Relaxed structures: Ta2RuFe3

Films of Ta2RuFe3 with (10-10) faces were cut to different thicknesses. Each has the bulk's composition, and bare surfaces. Indices refer to the conventional cell of the ordered crystal (P63/mmc). The in-plane lattice was held at the bulk's, and all atoms relaxed.

The (10-10) surface of Ta2RuFe3 (P63/mmc), 4.1 Å film, spin-polarized, relaxed in r2SCAN:
12
Lattice="4.8685 0 0 0 8.1644 0 0 0 15.8908" pbc="T T F"
Fe 2.434 2.041 6.453
Ta 0 0.598 6.758
Ta 0 3.484 6.758
Fe 1.167 6.123 7.086
Fe 3.701 6.123 7.086
Ru 2.434 0 7.945
Ru 2.434 4.082 7.945
Fe 1.167 2.041 8.805
Fe 3.701 2.041 8.805
Ta 0 4.68 9.133
Ta 0 7.566 9.133
Fe 2.434 6.123 9.438

The (10-10) surface of Ta2RuFe3 (P63/mmc), 4.1 Å film, spin-polarized, relaxed in PBEsol:
12
Lattice="4.7615 0 0 0 7.93 0 0 0 15.8908" pbc="T T F"
Fe 2.381 1.983 6.476
Ta 0 0.57 6.716
Ta 0 3.395 6.716
Fe 1.135 5.948 7.165
Fe 3.627 5.948 7.165
Ru 2.381 0 7.945
Ru 2.381 3.965 7.945
Fe 1.135 1.983 8.726
Fe 3.627 1.983 8.726
Ta 0 4.535 9.175
Ta 0 7.36 9.175
Fe 2.381 5.948 9.414

The (10-10) surface of Ta2RuFe3 (P63/mmc), 8.2 Å film, spin-polarized, relaxed in r2SCAN:
24
Lattice="4.8685 0 0 0 8.1644 0 0 0 20.0145" pbc="T T F"
Fe 2.434 2.041 6.379
Ta 0 0.574 6.731
Ta 0 3.509 6.731
Fe 1.14 6.123 7.135
Fe 3.729 6.123 7.135
Ru 2.434 4.085 7.784
Ru 2.434 8.161 7.784
Fe 1.198 2.041 8.7
Fe 3.67 2.041 8.7
Ta 0 4.59 9.318
Fe 2.434 6.123 9.268
Ta 0 7.657 9.318
Ta 2.434 0.507 10.696
Fe 0 2.041 10.747
Ta 2.434 3.575 10.696
Fe 1.236 6.123 11.314
Fe 3.633 6.123 11.314
Ru 0 0.003 12.23
Ru 0 4.079 12.23
Fe 1.295 2.041 12.879
Fe 3.574 2.041 12.879
Ta 2.434 4.656 13.284
Ta 2.434 7.591 13.284
Fe 0 6.123 13.635

The (10-10) surface of Ta2RuFe3 (P63/mmc), 8.2 Å film, spin-polarized, relaxed in PBEsol:
24
Lattice="4.7615 0 0 0 7.93 0 0 0 20.0145" pbc="T T F"
Fe 2.381 1.983 6.521
Ta 0 0.548 6.76
Ta 0 3.417 6.76
Fe 1.071 5.948 7.291
Fe 3.691 5.948 7.291
Ru 2.381 4.013 7.829
Ru 2.381 7.882 7.829
Fe 1.143 1.983 8.647
Fe 3.619 1.983 8.647
Ta 0 4.505 9.401
Fe 2.381 5.948 9.372
Ta 0 7.39 9.401
Ta 2.381 0.54 10.613
Fe 0 1.983 10.642
Ta 2.381 3.425 10.613
Fe 1.238 5.948 11.367
Fe 3.524 5.948 11.367
Ru 0 0.048 12.185
Ru 0 3.917 12.185
Fe 1.31 1.983 12.723
Fe 3.452 1.983 12.723
Ta 2.381 4.513 13.255
Ta 2.381 7.382 13.255
Fe 0 5.948 13.493

The (10-10) surface of Ta2RuFe3 (P63/mmc), 12.4 Å film, spin-polarized, relaxed in r2SCAN:
36
Lattice="4.8685 0 0 0 8.1644 0 0 0 24.1381" pbc="T T F"
Fe 2.434 2.041 6.339
Ta 0 0.563 6.678
Ta 0 3.519 6.678
Fe 1.14 6.123 7.108
Fe 3.729 6.123 7.108
Ru 2.434 4.087 7.741
Ru 2.434 8.159 7.741
Fe 1.198 2.041 8.637
Fe 3.67 2.041 8.637
Ta 0 4.586 9.285
Fe 2.434 6.123 9.275
Ta 0 7.66 9.285
Ta 2.434 0.491 10.66
Fe 0 2.041 10.669
Ta 2.434 3.591 10.66
Fe 1.253 6.123 11.338
Fe 3.615 6.123 11.338
Ru 0 0 12.069
Ru 0 4.082 12.069
Fe 1.253 2.041 12.8
Fe 3.615 2.041 12.8
Ta 2.434 4.574 13.478
Fe 0 6.123 13.469
Ta 2.434 7.673 13.478
Ta 0 0.504 14.853
Fe 2.434 2.041 14.864
Ta 0 3.578 14.853
Fe 1.198 6.123 15.501
Fe 3.67 6.123 15.501
Ru 2.434 0.005 16.397
Ru 2.434 4.077 16.397
Fe 1.14 2.041 17.03
Fe 3.729 2.041 17.03
Ta 0 4.646 17.46
Ta 0 7.601 17.46
Fe 2.434 6.123 17.799

The (10-10) surface of Ta2RuFe3 (P63/mmc), 12.4 Å film, spin-polarized, relaxed in PBEsol (doubtful):
36
Lattice="4.7615 0 0 0 7.93 0 0 0 24.1381" pbc="T T F"
Fe 2.381 1.983 6.508
Ta 0 0.553 6.749
Ta 0 3.412 6.749
Fe 1.079 5.948 7.256
Fe 3.683 5.948 7.256
Ru 2.381 4.017 7.856
Ru 2.381 7.878 7.856
Fe 1.159 1.983 8.641
Fe 3.602 1.983 8.641
Ta 0 4.507 9.379
Fe 2.381 5.948 9.35
Ta 0 7.388 9.379
Fe 0 1.983 10.619
Ta 2.381 0.556 10.685
Ta 2.381 3.409 10.685
Fe 1.267 5.948 11.35
Fe 3.494 5.948 11.35
Ru 0 0 12.069
Ru 0 3.965 12.069
Fe 1.267 1.983 12.788
Fe 3.494 1.983 12.788
Ta 2.381 4.521 13.453
Fe 0 5.948 13.519
Ta 2.381 7.374 13.453
Ta 0 0.542 14.76
Fe 2.381 1.983 14.788
Ta 0 3.423 14.76
Fe 1.159 5.948 15.497
Fe 3.602 5.948 15.497
Ru 2.381 0.052 16.282
Ru 2.381 3.913 16.282
Fe 1.079 1.983 16.882
Fe 3.683 1.983 16.882
Ta 0 4.518 17.389
Ta 0 7.377 17.389
Fe 2.381 5.948 17.63
